SrNi3Si2 (P6/mmm)

SrNi3Si2 was derived from SrPt3Si2 (P6/mmm) by replacing Pt by Ni.

How was it computed?
Structure relaxed by r2SCAN in our DFT code. Relaxed separately: PBEsol (our DFT code).

Computing times, on virtual CPUs of a shared Intel Xeon server
Method | k-points | One run
r2SCAN (our DFT code) | 8×8×10 | 69 s on 1 CPU
PBEsol (our DFT code) | 8×8×10 | 34 s on 1 CPU
revTPSS (VASP) | 8×8×10 | not given
HSE06 (our DFT code) | 7×7×8 | 81 s on 4 CPUs
HISS (our DFT code) | 7×7×8 | 80 s on 4 CPUs
One run is the wall time to compute the 6-atom cell from scratch, at fixed geometry with those k-points, plus any analysis of its bands, orbitals and charges, which differs between methods.

A machine-learned potential finds that this structure, once disturbed, distorts and gains at least 19 meV per atom. The properties listed below are for a state with no moment on Ni. The plasma energy is the unscreened one, from the bands' slopes on the Fermi surface, which was sampled on a fine grid of its own, and not on the k-mesh. It is not the plasmon's energy, which is shifted by transitions between bands. Among metals that have been measured, Drude fits to optical data mostly come within 10% of such values for simple and noble metals. They are up to about 40% lower for transition metals and their compounds, and lower still for strongly correlated ones. The mean over directions is a root mean square, and can be far from the value in any one direction: here the values in the basal plane and along c differ by a factor of up to 1.6. The product ρλ of resistivity and mean free path follows from the Fermi surface alone, which was sampled on a fine grid of its own, and not on the k-mesh. It assumes one mean free path λ for all electrons, and gives neither ρ nor λ by itself. The smaller it is, the less resistivity a thin film's or wire's surfaces add. As a guide to real films it is rough: among metals that have been measured, fits to resistivity against thickness match it for some, and are larger for most, at times tenfold. The mean over directions is a harmonic one, and can be far from the value in any one direction: here the values in the basal plane and along c differ by a factor of up to 1.7.

Where are the atoms?
The crystal is hexagonal (P6/mmm). Its primitive cell in POSCAR format:
SrNi3Si2
1.0
5.3891 0 0
-2.6946 4.6671 0
0 0 3.5121
Si Sr Ni
2 1 3
Direct
0.3333 0.6667 0
0.6667 0.3333 0
0 0 0
0.5 0 0.5
0.5 0.5 0.5
0 0.5 0.5

What does the calculation predict?
Method | Formation energy (eV/atom) | Volume per atom (Å³) | Drude plasma energy (mean over directions), in eV | Resistivity times mean free path, ρλ (mean over directions), in 10⁻¹⁶ Ω m²
r2SCAN | −0.475 | 14.72 | 5.11 | 10.1
PBEsol | −0.544 | 14.47 | 5.16 | 9.7

It has no band gap in r2SCAN. It has none in HSE06 or HISS either. VdW-DF2 in the program VASP disagrees on the volume per atom, giving 16.26 Å³.

What is known of its stability?
At 0 K, PBEsol finds no imaginary vibration at the zone centre, though the machine-learned potential SevenNet-0 finds a vibration that is very soft or unstable.